Relaxed structures: MgSiN2

One point defect at a time was put into MgSiN2: N vacancy (site 2 of 2); Si vacancy. The perfect cell has 32 atoms. Its lattice was held, and the atoms relaxed.

A neutral N vacancy (site 2 of 2) in MgSiN2 (Pna21), 32-atom cell, spin-polarized, relaxed in PBEsol (VASP):
31
Lattice="-5.2765 0 -4.9939 5.2765 0 -4.9939 0 -6.47 -4.9939" pbc="T T T"
N 0.288 -5.841 -13.266
Mg -0.43 -4.024 -12.551
N -3.245 -5.5 -10.509
N -0.538 -4.235 -10.469
N 2.075 -5.449 -10.448
Si 0.384 -5.653 -9.999
Si -2.241 -4.142 -9.986
Si 3.005 -4.026 -9.975
Mg 0.427 -2.421 -10.027
N 0.226 -5.84 -8.263
N 2.907 -3.864 -8.238
N 0.565 -2.244 -7.916
N -2.046 -1 -7.942
Mg 2.178 -5.68 -7.584
Mg -3.046 -5.623 -7.59
Mg -0.54 -4.002 -7.601
Si 2.266 -2.448 -7.466
Si -0.353 -0.8 -7.491
Si -2.984 -2.422 -7.418
N -0.239 -0.616 -5.756
N 2.396 -2.666 -5.716
N -2.911 -2.557 -5.662
N -0.594 -4.237 -5.47
Mg 0.452 -2.454 -5.061
Mg 3.065 -0.813 -5.061
Si 0.355 -5.662 -5.026
Mg -2.179 -0.765 -5.014
N 0.596 -2.229 -2.945
N -2.076 -1.014 -2.912
Si -0.376 -0.816 -2.495
N -0.281 -0.625 -0.762

A neutral Si vacancy in MgSiN2 (Pna21), 32-atom cell, spin-polarized, relaxed in PBEsol (VASP):
31
Lattice="-5.2765 0 -4.9939 5.2765 0 -4.9939 0 -6.47 -4.9939" pbc="T T T"
N 0.225 -5.833 -13.035
N 2.047 -5.482 -10.476
N -0.521 -4.209 -10.47
N -2.919 -5.483 -10.45
Si 0.366 -5.66 -10.019
Si 2.926 -4.069 -9.968
Si -2.194 -3.994 -9.983
Mg 0.429 -2.423 -9.981
N 0.251 -5.854 -8.28
N -2.336 -3.83 -8.258
N 2.802 -3.873 -8.24
N 0.554 -2.249 -7.892
N -2.084 -1.012 -7.924
Mg -3.074 -5.672 -7.671
Mg 4.793 -4.006 -7.655
Mg 2.155 -5.696 -7.484
Mg -0.426 -4.087 -7.477
Si -3.017 -2.431 -7.512
Si 2.256 -2.422 -7.471
Si -0.404 -0.845 -7.46
N -2.946 -2.629 -5.77
N 2.431 -2.571 -5.74
N -0.267 -0.643 -5.727
N -0.7 -4.058 -5.441
Mg 0.499 -2.454 -5.068
Mg -2.212 -0.849 -5.051
Mg 3.135 -0.708 -5.023
N 0.584 -2.239 -2.991
N -2.069 -1.033 -2.978
Si -0.371 -0.823 -2.557
N -0.285 -0.726 -0.833
